Sn3NbS3Se5 (P3m1)

This crystal was built from Sn3PtS3Se5 (P3m1; itself made from SnSe2 by substitution) by replacing Pt by Nb.

We optimised the atoms and lattice with plane-wave r2SCAN+rVV10 in VASP, keeping the symmetry. We then ran the hybrid HSE06 (VASP) on the result. For comparison we relaxed it with rev-vdW-DF2 (VASP).

Computing times, on virtual CPUs of a shared Intel Xeon server
Method | k-points | One run
r2SCAN+rVV10 (VASP) | 9×9×1 | 4.7 min on 4 CPUs
rev-vdW-DF2 (VASP) | 9×9×1 | 3.3 min on 4 CPUs
MS2 (VASP) | 9×9×1 | 19 min on 1 CPU
v2-sregTM (VASP) | 9×9×1 | 4.6 min on 1 CPU
HSE06 (VASP) | 8×8×1 | 8.5 min on 16 CPUs
One run is the wall time to compute the 12-atom cell from scratch, at fixed geometry with those k-points, plus any analysis of its bands, orbitals and charges, which differs between methods. HSE06 (VASP) takes its exact exchange from every second k-point along each axis.

The formation energy's elemental references include the S8 molecule. HSE06 tends to make a metal's bands too wide and its moments too large, so a GGA is often nearer to measurement. The density of states is a broadened average over interpolated bands, and can be 20% or more from the value at the Fermi level itself.

The crystal is trigonal (P3m1). Its primitive cell in extended XYZ format, in Å:
12
Lattice="3.6963 0 0 -1.8482 3.2011 0 0 0 24.478" pbc="T T T"
S 1.848 1.067 4.697
S 1.848 1.067 16.725
S 0 2.134 13.74
Se 0 2.134 1.742
Se 1.848 1.067 10.663
Se 0 2.134 7.637
Se 1.848 1.067 22.978
Se 0 2.134 19.801
Sn 0 0 0.122
Sn 0 0 12.281
Sn 0 0 18.186
Nb 0 0 6.057

Formation energy (eV/atom): r2SCAN+rVV10 gives −0.596, rev-vdW-DF2 gives −0.501
Volume per atom (Å³): r2SCAN+rVV10 gives 24.14, rev-vdW-DF2 gives 23.98
Density of states within 0.4 eV of E_F (states/eV per atom): r2SCAN+rVV10 gives 0.20, HSE06 gives 0.13, rev-vdW-DF2 gives 0.25

It has no band gap in r2SCAN+rVV10, and the states at the Fermi level are mainly Nb d. It has none in HSE06 either.